Relaxed structures: TiV4W

In TiV4W, one V atom in 16 was replaced by Hf or Ta. All runs used one cell of 24 atoms, in which the atoms and the lattice relaxed.

Hf substituting for V in TiV4W (F-43m), 1 in 16, relaxed in r2SCAN (VASP):
{"group": "R3m", "cell": {"a": 9.947, "c": 12.33}, "sites": [["Hf", "3a", 0, 0, 0.3747], ["Ti", "3a", 0, 0, 0.9978], ["Ti", "9b", 0.1686, 0.3373, 0.3336], ["V", "9b", 0.0006, 0.5003, 0.3745], ["V", "9b", 0.0851, 0.1702, 0.5498], ["V", "9b", 0.1699, 0.085, 0.1982], ["V", "18c", 0.0848, 0.4179, 0.5424], ["W", "3a", 0, 0, 0.7511], ["W", "9b", 0.005, 0.5025, 0.7512]]}

Hf substituting for V in TiV4W (F-43m), 1 in 16, relaxed in PBEsol (VASP):
{"group": "R3m", "cell": {"a": 9.86, "c": 12.251}, "sites": [["Hf", "3a", 0, 0, 0.3748], ["Ti", "3a", 0, 0, 0.9984], ["Ti", "9b", 0.1687, 0.3375, 0.3335], ["V", "9b", 0.0008, 0.5004, 0.3745], ["V", "9b", 0.0852, 0.1703, 0.5493], ["V", "9b", 0.1703, 0.0852, 0.1992], ["V", "18c", 0.0852, 0.4183, 0.542], ["W", "3a", 0, 0, 0.7508], ["W", "9b", 0.0048, 0.5024, 0.7513]]}

Ta substituting for V in TiV4W (F-43m), 1 in 16, relaxed in r2SCAN (VASP):
{"group": "R3m", "cell": {"a": 9.939, "c": 12.264}, "sites": [["Ta", "3a", 0, 0, 0.3753], ["Ti", "3a", 0, 0, 0.999], ["Ti", "9b", 0.1676, 0.3352, 0.3333], ["V", "9b", 0.0002, 0.5001, 0.3745], ["V", "9b", 0.0851, 0.1702, 0.5471], ["V", "9b", 0.1691, 0.0845, 0.2022], ["V", "18c", 0.085, 0.4181, 0.5421], ["W", "3a", 0, 0, 0.7505], ["W", "9b", 0.0022, 0.5011, 0.7505]]}

Ta substituting for V in TiV4W (F-43m), 1 in 16, relaxed in PBEsol (VASP):
{"group": "R3m", "cell": {"a": 9.856, "c": 12.184}, "sites": [["Ta", "3a", 0, 0, 0.3753], ["Ti", "3a", 0, 0, 0.9991], ["Ti", "9b", 0.1676, 0.3353, 0.3333], ["V", "9b", 0.0003, 0.5001, 0.3746], ["V", "9b", 0.0851, 0.1701, 0.547], ["V", "9b", 0.1695, 0.0847, 0.2024], ["V", "18c", 0.085, 0.4182, 0.5419], ["W", "3a", 0, 0, 0.7504], ["W", "9b", 0.002, 0.501, 0.7506]]}
